Relaxed structures: Zr8CN2

Films of Zr8CN2 with (001) faces were cut to different thicknesses. Each has the bulk's composition, and bare surfaces. Indices refer to the conventional cell of the ordered crystal (C2/m). The in-plane lattice was held at the bulk's, and all atoms relaxed.

Zr8CN2 (C2/m), relaxed in PBEsol:
{"group": "C2/m", "cell": {"a": 10.286, "b": 7.655, "c": 4.864, "beta": 90.91}, "sites": [["C", "2a", 0, 0, 0], ["N", "4i", 0.11, 0.5, 0.2548], ["Zr", "4i", 0.1068, 0.5, 0.7529], ["Zr", "4i", 0.1773, 0, 0.7396], ["Zr", "8j", 0.1048, 0.2104, 0.2402]]}

The (001) surface of Zr8CN2 (C2/m), 4.9 Å film, relaxed in r2SCAN:
11
Lattice="6.4646 -0.0145 0 -1.8696 6.1883 0 0 0 15.5315" pbc="T T F"
N 1.292 3.836 6.422
Zr -0.487 5.159 6.427
Zr 0.027 2.015 6.649
Zr 2.672 5.57 6.649
Zr 3.149 2.454 6.782
C 6.401 0.033 7.766
Zr 1.319 3.815 8.749
Zr 1.795 0.699 8.883
Zr 4.441 4.254 8.883
Zr 4.954 1.11 9.104
N 3.176 2.433 9.109

The (001) surface of Zr8CN2 (C2/m), 4.9 Å film, relaxed in PBEsol:
11
Lattice="6.4106 0.0001 0 -1.8401 6.1408 0 0 0 15.5315" pbc="T T F"
N 1.296 3.807 6.427
Zr -0.468 5.119 6.427
Zr 0.026 2.018 6.681
Zr 2.645 5.536 6.681
Zr 3.123 2.447 6.793
C 6.348 0.047 7.766
Zr 1.321 3.788 8.738
Zr 1.799 0.699 8.851
Zr 4.418 4.217 8.851
Zr 4.912 1.115 9.105
N 3.149 2.428 9.105

The (001) surface of Zr8CN2 (C2/m), 9.7 Å film, relaxed in r2SCAN:
22
Lattice="6.4646 -0.0145 0 -1.8696 6.1883 0 0 0 20.3938" pbc="T T F"
Zr -0.457 5.137 6.394
N 1.329 3.808 6.526
Zr 0.052 2.001 6.568
Zr 2.693 5.55 6.568
Zr 3.11 2.482 6.782
C 6.412 0.025 7.615
Zr 1.765 0.694 8.877
Zr 4.436 4.284 8.877
Zr 4.938 1.122 9.009
N 3.158 2.447 9.04
Zr 1.296 3.832 9.011
Zr 3.108 2.484 11.383
N 1.246 3.869 11.354
Zr -0.534 5.194 11.385
Zr -0.033 2.032 11.517
Zr 2.639 5.622 11.517
C 6.326 0.089 12.779
Zr 1.294 3.834 13.612
Zr 1.711 0.766 13.826
Zr 4.352 4.315 13.826
N 3.075 2.508 13.868
Zr 4.861 1.179 14

The (001) surface of Zr8CN2 (C2/m), 9.7 Å film, relaxed in PBEsol:
22
Lattice="6.4106 0.0001 0 -1.8401 6.1408 0 0 0 20.3938" pbc="T T F"
Zr -0.43 5.091 6.43
Zr 0.058 1.993 6.627
N 1.336 3.777 6.576
Zr 2.678 5.513 6.627
Zr 3.095 2.467 6.835
C 6.366 0.034 7.656
Zr 1.774 0.68 8.884
Zr 4.428 4.247 8.884
Zr 4.911 1.116 9.041
Zr 1.301 3.803 9.025
N 3.138 2.436 9.073
N 1.243 3.846 11.321
Zr 3.08 2.479 11.369
Zr -0.53 5.166 11.353
Zr -0.047 2.035 11.51
Zr 2.607 5.601 11.51
C 6.266 0.108 12.737
Zr 1.286 3.814 13.559
Zr 1.703 0.769 13.767
N 3.046 2.505 13.818
Zr 4.323 4.288 13.767
Zr 4.811 1.191 13.964

The (001) surface of Zr8CN2 (C2/m), 14.6 Å film, relaxed in r2SCAN:
33
Lattice="6.4646 -0.0145 0 -1.8696 6.1883 0 0 0 25.2562" pbc="T T F"
Zr -0.472 5.148 6.343
Zr 0.036 2.012 6.528
N 1.319 3.815 6.479
Zr 2.678 5.561 6.528
Zr 3.101 2.489 6.741
C 6.404 0.031 7.577
Zr 1.759 0.699 8.838
Zr 4.431 4.289 8.838
Zr 1.29 3.837 8.941
Zr 4.928 1.129 8.967
N 3.142 2.459 9.011
Zr -0.504 5.172 11.347
Zr -0.013 2.029 11.449
Zr 3.072 2.51 11.381
N 1.259 3.86 11.383
Zr 2.648 5.604 11.449
C 6.337 0.08 12.628
Zr 1.692 0.76 13.807
Zr 4.353 4.335 13.807
Zr 4.844 1.191 13.91
N 3.081 2.504 13.873
Zr 1.268 3.853 13.875
N 1.198 3.905 16.245
Zr 3.05 2.527 16.315
Zr -0.587 5.234 16.289
Zr -0.091 2.075 16.418
Zr 2.581 5.665 16.418
C 6.27 0.13 17.679
Zr 1.239 3.875 18.515
Zr 1.662 0.802 18.728
Zr 4.304 4.352 18.728
N 3.021 2.548 18.777
Zr 4.812 1.215 18.914

The (001) surface of Zr8CN2 (C2/m), 14.6 Å film, relaxed in PBEsol:
33
Lattice="6.4106 0.0001 0 -1.8401 6.1408 0 0 0 25.2562" pbc="T T F"
Zr -0.438 5.097 6.422
Zr 0.049 2.002 6.633
N 1.332 3.78 6.573
Zr 2.667 5.52 6.633
Zr 3.093 2.469 6.845
C 6.365 0.034 7.659
Zr 1.772 0.681 8.893
Zr 4.427 4.248 8.893
Zr 4.908 1.119 9.041
Zr 1.302 3.802 9.003
N 3.131 2.441 9.089
Zr 3.058 2.495 11.406
N 1.261 3.833 11.401
Zr -0.489 5.136 11.355
Zr -0.012 2.021 11.469
Zr 2.631 5.572 11.469
C 6.284 0.094 12.628
Zr 1.687 0.757 13.787
Zr 1.26 3.834 13.85
Zr 4.33 4.307 13.787
Zr 4.808 1.193 13.901
N 3.057 2.496 13.855
N 1.187 3.888 16.167
Zr -0.59 5.21 16.215
Zr 3.016 2.526 16.253
Zr -0.109 2.081 16.363
Zr 2.546 5.648 16.363
C 6.204 0.154 17.597
Zr 1.225 3.859 18.411
Zr 1.651 0.809 18.623
Zr 4.269 4.327 18.623
N 2.986 2.549 18.683
Zr 4.756 1.232 18.834
